Relaxed structures: Cd4Zn2S5Te

In Cd4Zn2S5Te, one S atom in 10 (site 5 of 5) was replaced by N or Sb. All runs used one cell of 24 atoms, in which the atoms and the lattice relaxed.

Cd4Zn2S5Te (P1), relaxed in r2SCAN:
24
Lattice="-0.0152 -4.0896 6.7703 0.0148 -4.0896 -6.7703 10.7083 2.0453 -0.024" pbc="T T T"
Te 2.428 -4.09 -5.778
Cd 9.529 -4.089 -3.464
Cd 5.968 -2.044 -3.428
Zn 2.385 -4.089 -3.166
S 1.264 -6.134 -2.616
S 4.675 -4.089 -2.6
S 1.264 -2.045 -2.616
S 8.351 -2.044 -2.439
Cd 0.934 -6.135 -0.113
Zn 8.332 -6.134 -0.069
Cd 4.97 -4.089 -0.082
Cd 0.934 -2.045 -0.113
Zn 8.332 -2.045 -0.069
Cd 4.971 0 -0.082
S 9.279 -4.089 0.735
S 9.279 0 0.735
S 6.18 -6.134 0.794
S 6.18 -2.044 0.794
Te 2.413 -4.09 0.992
Cd 9.514 -4.089 3.306
Cd 5.953 -2.044 3.342
Zn 2.37 -4.089 3.604
S 4.66 -4.089 4.17
S 8.336 -2.044 4.331

Cd4Zn2S5Te (P1), relaxed in PBEsol:
24
Lattice="-0.0156 -4.0542 6.7095 0.015 -4.0543 -6.7095 10.6192 2.0279 -0.0245" pbc="T T T"
Te 2.413 -4.054 -5.724
Cd 9.446 -4.054 -3.435
Cd 5.918 -2.027 -3.4
Zn 2.362 -4.054 -3.129
S 1.246 -6.081 -2.592
S 4.639 -4.054 -2.578
S 1.246 -2.027 -2.592
S 8.28 -2.027 -2.425
Cd 0.927 -6.081 -0.11
Zn 8.268 -6.081 -0.073
Cd 4.931 -4.054 -0.082
Cd 0.927 -2.027 -0.11
Zn 8.268 -2.027 -0.073
Cd 4.931 0.001 -0.082
S 9.204 -4.054 0.729
S 9.204 0 0.729
S 6.127 -6.081 0.786
S 6.127 -2.027 0.787
Te 2.398 -4.054 0.985
Cd 9.431 -4.054 3.274
Cd 5.903 -2.027 3.31
Zn 2.347 -4.054 3.58
S 4.624 -4.054 4.132
S 8.264 -2.027 4.284

Cd4Zn2S5Te (P1), relaxed in r2SCAN+D4:
24
Lattice="-0.0167 -4.0716 6.7464 0.0163 -4.0716 -6.7464 10.6657 2.0363 -0.0264" pbc="T T T"
Te 2.421 -4.072 -5.757
Cd 9.492 -4.071 -3.456
Cd 5.946 -2.035 -3.418
Zn 2.375 -4.071 -3.154
S 1.259 -6.107 -2.608
S 4.656 -4.071 -2.593
S 1.259 -2.036 -2.608
S 8.32 -2.035 -2.431
Cd 0.928 -6.108 -0.115
Zn 8.301 -6.107 -0.072
Cd 4.951 -4.071 -0.084
Cd 0.928 -2.036 -0.115
Zn 8.301 -2.036 -0.072
Cd 4.951 0.001 -0.084
S 9.24 -4.071 0.731
S 9.24 0 0.731
S 6.157 -6.107 0.791
S 6.157 -2.035 0.791
Te 2.404 -4.072 0.989
Cd 9.475 -4.071 3.29
Cd 5.93 -2.035 3.329
Zn 2.359 -4.071 3.593
S 4.64 -4.071 4.154
S 8.303 -2.035 4.315

N substituting for S (site 5 of 5) in Cd4Zn2S5Te (P1), 1 in 10, relaxed in r2SCAN:
24
Lattice="-0.0008 -3.9163 6.7695 -0.0004 -3.9182 -6.7707 10.6747 1.9602 -0.0003" pbc="T T T"
Te 2.381 -3.965 -5.721
Cd 9.515 -3.928 -3.457
Cd 6 -1.94 -3.385
Zn 2.206 -3.606 -3.046
S 1.266 -5.878 -2.655
S 4.553 -3.884 -2.592
N 1.253 -1.958 -2.62
S 8.353 -1.92 -2.401
Cd 0.908 -1.961 -0.486
Cd 0.888 -5.876 -0.213
Zn 8.327 -5.873 -0.065
Cd 4.937 -3.918 -0.111
Cd 4.929 0.006 -0.102
Zn 8.334 -1.962 -0.047
S 9.364 0.003 0.74
S 6.189 -5.876 0.833
S 9.307 -3.92 0.836
S 6.189 -1.954 0.834
Te 2.387 -3.873 1.045
Cd 9.839 -3.91 3.409
Cd 5.921 -1.968 3.371
Zn 2.197 -4.222 3.724
S 4.533 -3.942 4.188
S 8.304 -2.001 4.352

N substituting for S (site 5 of 5) in Cd4Zn2S5Te (P1), 1 in 10, relaxed in PBEsol:
24
Lattice="-0.007 -3.8807 6.7104 0.0051 -3.8812 -6.7107 10.5851 1.943 -0.0098" pbc="T T T"
Te 2.378 -3.944 -5.665
Cd 9.434 -3.89 -3.426
Cd 5.944 -1.922 -3.363
Zn 2.181 -3.579 -3.016
S 1.257 -5.822 -2.634
S 4.513 -3.85 -2.577
N 1.23 -1.939 -2.597
S 8.278 -1.897 -2.395
Cd 0.895 -1.942 -0.477
Cd 0.904 -5.823 -0.201
Zn 8.262 -5.816 -0.075
Cd 4.893 -3.881 -0.117
Zn 8.272 -1.944 -0.059
Cd 4.889 0.006 -0.109
S 9.288 0.004 0.735
S 6.137 -5.82 0.822
S 9.242 -3.884 0.819
S 6.139 -1.937 0.82
Te 2.376 -3.822 1.042
Cd 5.865 -1.949 3.33
Cd 9.74 -3.873 3.366
Zn 2.167 -4.177 3.695
S 4.488 -3.902 4.144
S 8.224 -1.985 4.3

N substituting for S (site 5 of 5) in Cd4Zn2S5Te (P1), 1 in 10, relaxed in r2SCAN+D4:
24
Lattice="-0.0022 -3.8955 6.747 0.0009 -3.8975 -6.7483 10.6351 1.95 -0.0024" pbc="T T T"
Te 2.375 -3.947 -5.699
Cd 9.48 -3.907 -3.448
Cd 5.98 -1.929 -3.375
Zn 2.198 -3.591 -3.035
S 1.263 -5.846 -2.648
S 4.534 -3.865 -2.586
N 1.247 -1.947 -2.613
S 8.322 -1.908 -2.393
Cd 0.903 -1.951 -0.486
Cd 0.885 -5.845 -0.212
Zn 8.297 -5.842 -0.067
Cd 4.917 -3.898 -0.114
Cd 4.908 0.007 -0.106
Zn 8.304 -1.951 -0.049
S 9.331 0.003 0.74
S 6.168 -5.845 0.832
S 9.273 -3.9 0.834
S 6.167 -1.943 0.831
Te 2.38 -3.85 1.044
Cd 9.803 -3.889 3.391
Cd 5.901 -1.957 3.356
Zn 2.187 -4.196 3.712
S 4.512 -3.919 4.171
S 8.271 -1.992 4.338

Sb substituting for S (site 5 of 5) in Cd4Zn2S5Te (P1), 1 in 10, spin-polarized, relaxed in r2SCAN:
24
Lattice="-0.0247 -4.1316 6.7456 0.0271 -4.1659 -6.7666 10.8617 2.0712 -0.0358" pbc="T T T"
Te 2.458 -4.179 -5.805
Cd 9.666 -4.143 -3.402
Cd 6.04 -2.096 -3.433
Zn 2.591 -4.326 -3.155
S 1.321 -6.228 -2.61
S 4.867 -4.229 -2.646
Sb 1.422 -2.088 -2.647
S 8.427 -2.089 -2.472
Cd 0.888 -6.232 -0.098
Zn 8.382 -6.215 -0.097
Cd 4.999 -4.162 -0.11
Zn 8.385 -2.086 -0.116
Cd 5.026 0.012 -0.121
Cd 0.774 -2.055 0.046
S 9.347 -4.149 0.656
S 6.211 -2.08 0.714
S 6.21 -6.22 0.752
S 9.273 -0.004 0.789
Te 2.395 -4.131 0.959
Cd 9.623 -4.161 3.264
Cd 6.175 -2.053 3.27
Zn 2.565 -3.97 3.618
S 4.854 -4.073 4.09
S 8.487 -2.065 4.313

Sb substituting for S (site 5 of 5) in Cd4Zn2S5Te (P1), 1 in 10, spin-polarized, relaxed in PBEsol:
24
Lattice="-0.0223 -4.0964 6.6768 0.0243 -4.1338 -6.6996 10.7687 2.0549 -0.0311" pbc="T T T"
Te 2.426 -4.156 -5.744
Cd 9.584 -4.109 -3.369
Cd 5.991 -2.079 -3.399
Zn 2.581 -4.305 -3.114
S 1.3 -6.176 -2.576
S 4.837 -4.196 -2.616
Sb 1.425 -2.071 -2.636
S 8.358 -2.07 -2.455
Cd 0.877 -6.182 -0.084
Zn 8.308 -6.164 -0.098
Cd 4.943 -4.126 -0.101
Zn 8.312 -2.068 -0.116
Cd 4.972 0.011 -0.114
Cd 0.751 -2.038 0.028
S 6.146 -6.17 0.743
S 9.261 -4.115 0.653
S 6.149 -2.063 0.71
S 9.183 -0.003 0.785
Te 2.362 -4.09 0.954
Cd 9.55 -4.13 3.228
Cd 6.136 -2.035 3.24
Zn 2.554 -3.92 3.594
S 4.826 -4.038 4.05
S 8.43 -2.051 4.263

Sb substituting for S (site 5 of 5) in Cd4Zn2S5Te (P1), 1 in 10, spin-polarized, relaxed in r2SCAN+D4:
24
Lattice="-0.0268 -4.1102 6.7134 0.0296 -4.155 -6.7408 10.8173 2.0625 -0.0378" pbc="T T T"
Te 2.448 -4.171 -5.787
Cd 9.633 -4.129 -3.393
Cd 6.017 -2.09 -3.421
Zn 2.591 -4.315 -3.148
S 1.319 -6.204 -2.604
S 4.855 -4.22 -2.641
Sb 1.43 -2.083 -2.639
S 8.396 -2.083 -2.465
Cd 0.877 -6.21 -0.101
Zn 8.345 -6.191 -0.102
Cd 4.969 -4.147 -0.114
Zn 8.35 -2.078 -0.12
Cd 5.003 0.012 -0.125
Cd 0.756 -2.044 0.037
S 6.18 -6.196 0.743
S 9.302 -4.133 0.651
S 6.181 -2.074 0.703
S 9.224 -0.004 0.787
Te 2.375 -4.114 0.952
Cd 9.589 -4.145 3.244
Cd 6.162 -2.041 3.247
Zn 2.559 -3.945 3.603
S 4.839 -4.05 4.063
S 8.461 -2.056 4.294
